Relaxed structures: GeSi3

A uniaxial stress strained GeSi3 along [100]. Positive strain is tensile. Indices refer to the conventional cell of the ordered crystal (Cc). On the cubic axes of the simpler crystal in which Si and Ge aren't told apart, [100] is of the type <110>. The atoms and the rest of the lattice relaxed, so that the only stress is the imposed one.

GeSi3 (Cc), relaxed in r2SCAN (our DFT code):
{"group": "Cc", "cell": {"a": 9.493, "b": 6.718, "c": 6.718, "beta": 134.95}, "sites": [["Ge", "4a", 0.1016, 0.3958, 0.4997], ["Si", "4a", 0.0998, 0.0952, 0.7033], ["Si", "4a", 0.3964, 0.102, 0.4942], ["Si", "4a", 0.4022, 0.3988, 0.3028]]}

GeSi3 (Cc), relaxed in MS2 (VASP):
{"group": "Cc", "cell": {"a": 9.434, "b": 6.688, "c": 6.686, "beta": 134.85}, "sites": [["Ge", "4a", 0.1029, 0.3944, 0.4996], ["Si", "4a", 0.0995, 0.0945, 0.7039], ["Si", "4a", 0.3951, 0.1023, 0.4929], ["Si", "4a", 0.4025, 0.398, 0.3036]]}

GeSi3 (Cc), -3% uniaxial strain along [100], relaxed in r2SCAN (our DFT code):
{"group": "Cc", "cell": {"a": 9.208, "b": 6.752, "c": 6.638, "beta": 133.9}, "sites": [["Ge", "4a", 0.3549, 0.145, 0.001], ["Si", "4a", 0.1492, 0.1535, 0.2999], ["Si", "4a", 0.1495, 0.3524, 0.0048], ["Si", "4a", 0.3464, 0.3526, 0.6942]]}

GeSi3 (Cc), -3% uniaxial strain along [100], relaxed in PBEsol (our DFT code):
{"group": "Cc", "cell": {"a": 9.142, "b": 6.719, "c": 6.597, "beta": 133.81}, "sites": [["Ge", "4a", 0.3575, 0.1432, 0.0013], ["Si", "4a", 0.1476, 0.3533, 0.0049], ["Si", "4a", 0.1483, 0.1518, 0.2982], ["Si", "4a", 0.3467, 0.3547, 0.6956]]}

GeSi3 (Cc), -1.5% uniaxial strain along [100], relaxed in r2SCAN (our DFT code):
{"group": "Cc", "cell": {"a": 9.351, "b": 6.736, "c": 6.676, "beta": 134.43}, "sites": [["Ge", "4a", 0.1027, 0.3953, 0.4994], ["Si", "4a", 0.0995, 0.0958, 0.7018], ["Si", "4a", 0.3956, 0.1022, 0.4946], ["Si", "4a", 0.4022, 0.3982, 0.3042]]}

GeSi3 (Cc), -1.5% uniaxial strain along [100], relaxed in PBEsol (our DFT code):
{"group": "Cc", "cell": {"a": 9.284, "b": 6.699, "c": 6.636, "beta": 134.38}, "sites": [["Ge", "4a", 0.3555, 0.1435, 0.0006], ["Si", "4a", 0.1466, 0.1528, 0.296], ["Si", "4a", 0.1491, 0.3535, 0.0055], ["Si", "4a", 0.3488, 0.3538, 0.6979]]}

GeSi3 (Cc), +1.5% uniaxial strain along [100], relaxed in r2SCAN (our DFT code):
{"group": "Cc", "cell": {"a": 9.483, "b": 6.701, "c": 6.759, "beta": 134.54}, "sites": [["Ge", "4a", 0.3507, 0.3539, 0.2014], ["Si", "4a", 0.1454, 0.3446, 0.4954], ["Si", "4a", 0.1533, 0.148, 0.8004], ["Si", "4a", 0.3507, 0.1494, 0.5028]]}

GeSi3 (Cc), +1.5% uniaxial strain along [100], relaxed in PBEsol (our DFT code):
{"group": "Cc", "cell": {"a": 9.424, "b": 6.651, "c": 6.713, "beta": 134.56}, "sites": [["Ge", "4a", 0.3973, 0.106, 0.2949], ["Si", "4a", 0.0994, 0.1021, 0.4971], ["Si", "4a", 0.1046, 0.3966, 0.7026], ["Si", "4a", 0.3987, 0.4044, 0.5054]]}

GeSi3 (Cc), +3% uniaxial strain along [100], relaxed in r2SCAN (our DFT code):
{"group": "Cc", "cell": {"a": 9.457, "b": 6.683, "c": 6.801, "beta": 134.04}, "sites": [["Ge", "4a", 0.3495, 0.3535, 0.1994], ["Si", "4a", 0.1444, 0.3441, 0.4948], ["Si", "4a", 0.1542, 0.148, 0.8019], ["Si", "4a", 0.3519, 0.1499, 0.5039]]}

GeSi3 (Cc), +3% uniaxial strain along [100], relaxed in PBEsol (our DFT code):
{"group": "Cc", "cell": {"a": 9.393, "b": 6.626, "c": 6.753, "beta": 134.05}, "sites": [["Ge", "4a", 0.3983, 0.1057, 0.2972], ["Si", "4a", 0.0996, 0.1013, 0.4956], ["Si", "4a", 0.1039, 0.3966, 0.7007], ["Si", "4a", 0.3982, 0.4052, 0.5065]]}

GeSi3 (Cc), +3% uniaxial strain along [100], relaxed in MS2 (VASP):
{"group": "Cc", "cell": {"a": 9.423, "b": 6.651, "c": 6.768, "beta": 134.12}, "sites": [["Ge", "4a", 0.3989, 0.1051, 0.2984], ["Si", "4a", 0.0976, 0.1007, 0.4958], ["Si", "4a", 0.1036, 0.3976, 0.6991], ["Si", "4a", 0.3999, 0.4068, 0.5067]]}

GeSi3 (Cc), +3% uniaxial strain along [100], other dimensions held, relaxed in r2SCAN (our DFT code):
{"group": "Cc", "cell": {"a": 9.509, "b": 6.718, "c": 6.819, "beta": 134.2}, "sites": [["Ge", "4a", 0.4001, 0.1033, 0.3005], ["Si", "4a", 0.0977, 0.1001, 0.4965], ["Si", "4a", 0.1022, 0.3983, 0.698], ["Si", "4a", 0.4, 0.4061, 0.505]]}

GeSi3 (Cc), +3% uniaxial strain along [100], other dimensions held, relaxed in PBEsol (our DFT code):
{"group": "Cc", "cell": {"a": 9.454, "b": 6.676, "c": 6.774, "beta": 134.23}, "sites": [["Ge", "4a", 0.3984, 0.1054, 0.2973], ["Si", "4a", 0.099, 0.1012, 0.4962], ["Si", "4a", 0.1038, 0.397, 0.7006], ["Si", "4a", 0.3987, 0.4053, 0.506]]}
